Computed properties of Y2AgCu3 (P4mm)

The starting structure is a calculated one from the Open Quantum Materials Database.

How was it computed?
Our DFT code relaxed the cell in r2SCAN, with our DFT code's soft PAW datasets, plane waves to 500 eV, Gaussian smearing of 0.1 eV. A copy was also relaxed with PBEsol (our DFT code).

Computing times, on virtual CPUs of a shared AMD EPYC server
Method | k-points | One run
r2SCAN (our DFT code) | 10×10×4 | 83 s on 1 CPU
PBEsol (our DFT code) | 10×10×4 | 58 s on 1 CPU
mBEEF (VASP) | 10×10×4 | not given
LAK (VASP) | 10×10×4 | not given
HSE06 (our DFT code) | 8×8×3 | 1.8 min on 2 CPUs
HSE03+SOC (our DFT code) | 8×8×3 | 1.8 min on 12 CPUs
One run is the wall time to compute the 6-atom cell from scratch, at fixed geometry with those k-points, plus any analysis of its bands, orbitals and charges, which differs between methods.

The plasma energy is the unscreened one, from the bands' slopes on the Fermi surface, which was sampled on a fine grid of its own, and not on the k-mesh. It is not the plasmon's energy, which is shifted by transitions between bands. Among metals that have been measured, Drude fits to optical data mostly come within 10% of such values for simple and noble metals. They are up to about 40% lower for transition metals and their compounds, and lower still for strongly correlated ones. The mean over directions is a root mean square. The resistivity is only the part that phonons cause in a perfect, ordered crystal, by the Boltzmann equation with harmonic phonons and no thermal expansion. In tests, half of 74 compounds measured 1.1 to 2 times r2SCAN's value, or 1.2 to 2.1 times PBEsol's, in part from their defects. A quarter measured more, carbides often several times as much, and a few about a third less than was computed. The mean over directions is the inverse of the mean conductivity, and is near a polycrystal's value.

Where are the atoms?
The crystal is tetragonal (P4mm). Its primitive cell in extended XYZ format, in Å:
6
Lattice="3.5139 0 0 0 3.5139 0 0 0 8.9508" pbc="T T T"
Cu 0 0 2.781
Cu 0 0 5.899
Cu 1.757 1.757 1.53
Y 0 0 8.949
Y 1.757 1.757 4.309
Ag 1.757 1.757 7.217

What does the calculation predict?
Method | Formation energy (eV/atom) | Volume per atom (Å³) | Resistivity from phonons at 300 K (mean over directions), in μΩ cm | Drude plasma energy (mean over directions), in eV
r2SCAN | −0.177 | 18.42 | 20.1 | 4.34
PBEsol | −0.182 | 17.88 | 17.7 | 4.36

It has no band gap in r2SCAN. It has none in HSE06 or HSE03+SOC either.

What is known of its stability?
At 0 K, r2SCAN finds no imaginary vibration in a supercell of 192 atoms.